Monoclinic SnPb3O8 from first principles

SnPb3O8 was modelled from PbO2 (Pnma) by replacing 25% of the Pb by Sn in an ordered pattern.

r2SCAN: meta-GGA DFT (VASP), gave the structure
HSE06: hybrid DFT (VASP), at the r2SCAN geometry
PBEsol: plane-wave DFT (VASP), relaxed for itself
MACE-MPA-0: machine-learned potential, relaxed for itself

Computing times, on virtual CPUs of a shared Intel Xeon server
Method | k-points | One run
r2SCAN (VASP) | 4×10×6 | not given
r2SCAN (GPAW) | 4×10×6 | 10 min on 8 CPUs
PBEsol (VASP) | 4×10×6 | not given
SCAN (VASP) | 4×10×6 | not given
MS0 (VASP) | 4×10×6 | not given
HSE06 (VASP) | 2×5×3 | not given
sX-LDA (VASP) | 2×5×3 | not given
MACE-MPA-0 | n/a | under 1 s on 1 CPU
One run is the wall time to compute the 12-atom cell from scratch, at fixed geometry with those k-points, plus any analysis of its bands, orbitals and charges, which differs between methods.

Spin-orbit coupling is left out of the properties listed below, though the crystal holds Pb. The density of states is a broadened average over interpolated bands, and can be 20% or more from the value at the Fermi level itself.

Property | Method and value
Band gap (eV) | r2SCAN gives 0.06, HSE06 gives 0.78, PBEsol gives 0.00
Volume per atom (Å³) | r2SCAN gives 12.96, PBEsol gives 12.97, MACE-MPA-0 gives 13.51
Bulk modulus (GPa) | MACE-MPA-0 gives 102
Density of states within 0.4 eV of E_F (states/eV per atom) | PBEsol gives 0.49

At 0 K, MACE-MPA-0 finds no imaginary vibration in a supercell of 48 atoms. Its r2SCAN energy of mixing from PbO2 and SnO2 in the Pnma structure is +11 meV/atom.

The crystal is monoclinic (Pm). Its primitive cell in fractional coordinates:
a, b, c = 8.033, 3.471, 5.58 Å; α, β, γ = 90°, 90.8°, 90°
O 0.3574 0.25 0.8926
O 0.6365 0.75 0.115
O 0.1382 0.75 0.3646
O 0.8675 0.25 0.6153
O 0.383 0.25 0.3912
O 0.6078 0.75 0.6069
O 0.113 0.75 0.9034
O 0.8998 0.25 0.1081
Sn 0.1639 0.25 0.1493
Pb 0.84 0.75 0.8518
Pb 0.3312 0.75 0.6517
Pb 0.6617 0.25 0.35